Tetragonal Co3Ir2Si5 from first principles

Co3Ir2Si5 was modelled from Co3Ni2Si5 (P4/mmm; itself made from CoSi by substitution) by replacing Ni by Ir.

Our DFT code relaxed the cell in r2SCAN, with our DFT code's soft PAW datasets, plane waves to 500 eV, Gaussian smearing of 0.1 eV. That geometry also served for LDA+SOC (VASP). A copy was also relaxed with PBEsol (our DFT code) and the machine-learned potential PET-OMat-S.

Computing times, on virtual CPUs of a shared AMD EPYC server
Method | k-points | One run
r2SCAN (our DFT code) | 11×11×2 | 96 s on 1 CPU
PBEsol (our DFT code) | 11×11×2 | 71 s on 1 CPU
LDA+SOC (VASP) | 11×11×2 | not given
mBEEF (VASP) | 11×11×2 | not given
r2SCAN+rVV10 (our DFT code) | 11×11×2 | 90 s on 4 CPUs
PET-OMat-S | n/a | under 1 s on 1 CPU
One run is the wall time to compute the 10-atom cell from scratch, at fixed geometry with those k-points, plus any analysis of its bands, orbitals and charges, which differs between methods.

A machine-learned potential finds that this structure, once disturbed, distorts and gains at least 83 meV per atom. r2SCAN tends to overstate a metal's moments. The density of states is a broadened average over interpolated bands, and can be 20% or more from the value at the Fermi level itself. The spins were started parallel, and another order may lie lower.

{"space_group": "P4/mmm (No. 123)", "abc_angstrom": [2.765, 2.765, 15.137], "angles": [90, 90, 90], "sites": [["Si", "1d", 0.5, 0.5, 0.5], ["Si", "2h", 0.5, 0.5, 0.2765], ["Si", "2h", 0.5, 0.5, 0.0916], ["Co", "2g", 0, 0, 0.1817], ["Co", "1a", 0, 0, 0], ["Ir", "2g", 0, 0, 0.3875]]}

Formation energy (eV/atom): r2SCAN gives −0.308, PBEsol gives −0.463, PET-OMat-S gives −0.375
Spin moment per atom (μB): r2SCAN gives 0.25, PBEsol gives 0.07, LDA+SOC gives 0.05
Volume per atom (Å³): r2SCAN gives 11.57, PBEsol gives 11.49, PET-OMat-S gives 11.85
Density of states at E_F (states/eV per atom): r2SCAN gives 0.31, PBEsol gives 0.71, LDA+SOC gives 0.72

It has no band gap in r2SCAN.

At 0 K, r2SCAN finds a vibration that is very soft or unstable.